Relaxed structures: IrRhIn2

In IrRhIn2, every Ir atom was replaced by Zn, Pt or Au. Each began in the structure of IrRhIn2, and the atoms and the lattice relaxed within its symmetry.

IrRhIn2 (P4/mmm), relaxed in vdW-DF3-opt1 (Quantum ESPRESSO):
{"group": "P4/mmm", "cell": {"a": 4.586, "c": 3.141}, "sites": [["In", "2e", 0, 0.5, 0.5], ["Ir", "1c", 0.5, 0.5, 0], ["Rh", "1a", 0, 0, 0]]}

IrRhIn2 (P4/mmm), relaxed in r2SCAN+rVV10+SOC (our DFT code):
{"group": "P4/mmm", "cell": {"a": 4.572, "c": 3.142}, "sites": [["In", "2e", 0, 0.5, 0.5], ["Ir", "1c", 0.5, 0.5, 0], ["Rh", "1a", 0, 0, 0]]}

IrRhIn2 (P4/mmm), relaxed in LDA (SIESTA):
{"group": "P4/mmm", "cell": {"a": 4.558, "c": 3.12}, "sites": [["In", "2e", 0, 0.5, 0.5], ["Ir", "1c", 0.5, 0.5, 0], ["Rh", "1a", 0, 0, 0]]}

ZnRhIn2 (P4/mmm), unstable to distortion according to a learned potential, relaxed in PBEsol (our DFT code):
{"group": "P4/mmm", "cell": {"a": 4.692, "c": 3.135}, "sites": [["In", "2e", 0, 0.5, 0.5], ["Rh", "1a", 0, 0, 0], ["Zn", "1c", 0.5, 0.5, 0]]}

ZnRhIn2 (P4/mmm), unstable to distortion according to a learned potential, relaxed in vdW-DF3-opt1 (Quantum ESPRESSO):
{"group": "P4/mmm", "cell": {"a": 4.719, "c": 3.137}, "sites": [["In", "2e", 0, 0.5, 0.5], ["Rh", "1a", 0, 0, 0], ["Zn", "1c", 0.5, 0.5, 0]]}

ZnRhIn2 (P4/mmm), unstable to distortion according to a learned potential, relaxed in r2SCAN+rVV10+SOC (our DFT code):
{"group": "P4/mmm", "cell": {"a": 4.671, "c": 3.155}, "sites": [["In", "2e", 0, 0.5, 0.5], ["Rh", "1a", 0, 0, 0], ["Zn", "1c", 0.5, 0.5, 0]]}

ZnRhIn2 (P4/mmm), unstable to distortion according to a learned potential, relaxed in LDA (SIESTA):
{"group": "P4/mmm", "cell": {"a": 4.575, "c": 3.201}, "sites": [["In", "2e", 0, 0.5, 0.5], ["Rh", "1a", 0, 0, 0], ["Zn", "1c", 0.5, 0.5, 0]]}

PtRhIn2 (P4/mmm), relaxed in PBEsol (our DFT code):
{"group": "P4/mmm", "cell": {"a": 4.263, "c": 3.689}, "sites": [["In", "2e", 0, 0.5, 0.5], ["Pt", "1c", 0.5, 0.5, 0], ["Rh", "1a", 0, 0, 0]]}

PtRhIn2 (P4/mmm), relaxed in vdW-DF3-opt1 (Quantum ESPRESSO):
{"group": "P4/mmm", "cell": {"a": 4.281, "c": 3.693}, "sites": [["In", "2e", 0, 0.5, 0.5], ["Pt", "1c", 0.5, 0.5, 0], ["Rh", "1a", 0, 0, 0]]}

PtRhIn2 (P4/mmm), relaxed in r2SCAN+rVV10+SOC (our DFT code):
{"group": "P4/mmm", "cell": {"a": 4.268, "c": 3.688}, "sites": [["In", "2e", 0, 0.5, 0.5], ["Pt", "1c", 0.5, 0.5, 0], ["Rh", "1a", 0, 0, 0]]}

PtRhIn2 (P4/mmm), relaxed in HSE06 (our DFT code):
{"group": "P4/mmm", "cell": {"a": 4.297, "c": 3.671}, "sites": [["In", "2e", 0, 0.5, 0.5], ["Pt", "1c", 0.5, 0.5, 0], ["Rh", "1a", 0, 0, 0]]}

PtRhIn2 (P4/mmm), relaxed in LDA (SIESTA):
{"group": "P4/mmm", "cell": {"a": 4.243, "c": 3.68}, "sites": [["In", "2e", 0, 0.5, 0.5], ["Pt", "1c", 0.5, 0.5, 0], ["Rh", "1a", 0, 0, 0]]}

AuRhIn2 (P4/mmm), unstable to distortion according to a learned potential, relaxed in PBEsol (our DFT code):
{"group": "P4/mmm", "cell": {"a": 4.624, "c": 3.309}, "sites": [["Au", "1c", 0.5, 0.5, 0], ["In", "2e", 0, 0.5, 0.5], ["Rh", "1a", 0, 0, 0]]}

AuRhIn2 (P4/mmm), unstable to distortion according to a learned potential, relaxed in vdW-DF3-opt1 (Quantum ESPRESSO):
{"group": "P4/mmm", "cell": {"a": 4.656, "c": 3.305}, "sites": [["Au", "1c", 0.5, 0.5, 0], ["In", "2e", 0, 0.5, 0.5], ["Rh", "1a", 0, 0, 0]]}

AuRhIn2 (P4/mmm), unstable to distortion according to a learned potential, relaxed in r2SCAN+rVV10+SOC (our DFT code):
{"group": "P4/mmm", "cell": {"a": 4.612, "c": 3.32}, "sites": [["Au", "1c", 0.5, 0.5, 0], ["In", "2e", 0, 0.5, 0.5], ["Rh", "1a", 0, 0, 0]]}

AuRhIn2 (P4/mmm), unstable to distortion according to a learned potential, relaxed in HSE06 (our DFT code):
{"group": "P4/mmm", "cell": {"a": 4.652, "c": 3.312}, "sites": [["Au", "1c", 0.5, 0.5, 0], ["In", "2e", 0, 0.5, 0.5], ["Rh", "1a", 0, 0, 0]]}

AuRhIn2 (P4/mmm), unstable to distortion according to a learned potential, relaxed in LDA (SIESTA):
{"group": "P4/mmm", "cell": {"a": 4.596, "c": 3.304}, "sites": [["Au", "1c", 0.5, 0.5, 0], ["In", "2e", 0, 0.5, 0.5], ["Rh", "1a", 0, 0, 0]]}

AuRhIn2 (P4/mmm), held on the lattice of IrRhIn2, relaxed in r2SCAN (our DFT code):
{"group": "P4/mmm", "cell": {"a": 4.591, "c": 3.151}, "sites": [["Au", "1c", 0.5, 0.5, 0], ["In", "2e", 0, 0.5, 0.5], ["Rh", "1a", 0, 0, 0]]}

AuRhIn2 (P4/mmm), held on the lattice of IrRhIn2, relaxed in PBEsol (our DFT code):
{"group": "P4/mmm", "cell": {"a": 4.574, "c": 3.134}, "sites": [["Au", "1c", 0.5, 0.5, 0], ["In", "2e", 0, 0.5, 0.5], ["Rh", "1a", 0, 0, 0]]}

AuRhIn2 (P4/mmm), held on the lattice of IrRhIn2, relaxed in vdW-DF3-opt1 (Quantum ESPRESSO):
{"group": "P4/mmm", "cell": {"a": 4.586, "c": 3.141}, "sites": [["Au", "1c", 0.5, 0.5, 0], ["In", "2e", 0, 0.5, 0.5], ["Rh", "1a", 0, 0, 0]]}

AuRhIn2 (P4/mmm), held on the lattice of IrRhIn2, relaxed in r2SCAN+rVV10+SOC (our DFT code):
{"group": "P4/mmm", "cell": {"a": 4.572, "c": 3.143}, "sites": [["Au", "1c", 0.5, 0.5, 0], ["In", "2e", 0, 0.5, 0.5], ["Rh", "1a", 0, 0, 0]]}

AuRhIn2 (P4/mmm), held on the lattice of IrRhIn2, relaxed in HSE06 (our DFT code):
{"group": "P4/mmm", "cell": {"a": 4.575, "c": 3.153}, "sites": [["Au", "1c", 0.5, 0.5, 0], ["In", "2e", 0, 0.5, 0.5], ["Rh", "1a", 0, 0, 0]]}

AuRhIn2 (P4/mmm), held on the lattice of IrRhIn2, relaxed in LDA (SIESTA):
{"group": "P4/mmm", "cell": {"a": 4.558, "c": 3.12}, "sites": [["Au", "1c", 0.5, 0.5, 0], ["In", "2e", 0, 0.5, 0.5], ["Rh", "1a", 0, 0, 0]]}
